Relaxed structures: W4SeTe7

The amount of Cr in W4SeTe7 was varied, by putting it in place of one W atom (site 3 of 4) in cells of 24 and 12 atoms. In each cell the atoms and the lattice relaxed.

Cr substituting for W (site 3 of 4) in W4SeTe7 (Pm), 12.5% Cr, relaxed in rVV10 (doubtful):
24
Lattice="6.1656 -3.5599 -0.0086 -6.1656 -3.5599 0.0086 0.023 3.5599 -14.1014" pbc="T T T"
Te 2.071 -1.78 -12.397
Te -1.004 -0.002 -12.396
Te 5.162 0.002 -12.404
Te 2.073 1.78 -12.392
W 4.137 -1.78 -10.563
W 1.047 -3.56 -10.547
W -2.03 -1.78 -10.549
W 1.047 0 -10.547
Te -1.009 -3.562 -8.699
Te -4.081 -1.78 -8.699
Te 2.089 -1.78 -8.714
Te -1.009 0.002 -8.699
Te 1.05 -3.516 -5.369
Te 1.05 -0.044 -5.369
Se -2.05 -1.78 -5.234
Se 4.053 -1.78 -5.176
W -1.087 -3.552 -3.598
W -4.04 -1.78 -3.591
Cr 2.104 -1.78 -3.585
W -1.087 -0.008 -3.598
Te -5.12 -3.598 -1.821
Te 1.046 -3.522 -1.83
Te -2.096 -5.34 -1.746
Te -2.038 -1.78 -1.696

Cr substituting for W (site 3 of 4) in W4SeTe7 (Pm), 25% Cr, relaxed in rVV10 (doubtful):
12
Lattice="0 3.5501 0 6.1566 0 -0.009 0.0246 0 -14.0542" pbc="T T T"
Te 5.156 0 -12.369
Te 2.071 1.775 -12.359
W 1.046 0 -10.509
W 4.132 1.775 -10.521
Te 5.152 0 -8.665
Te 2.085 1.775 -8.671
Te 1.078 0 -5.308
Se 4.049 1.775 -5.188
W 5.06 0 -3.606
Cr 2.122 1.775 -3.577
Te 1.067 0 -1.868
Te 4.07 1.775 -1.739
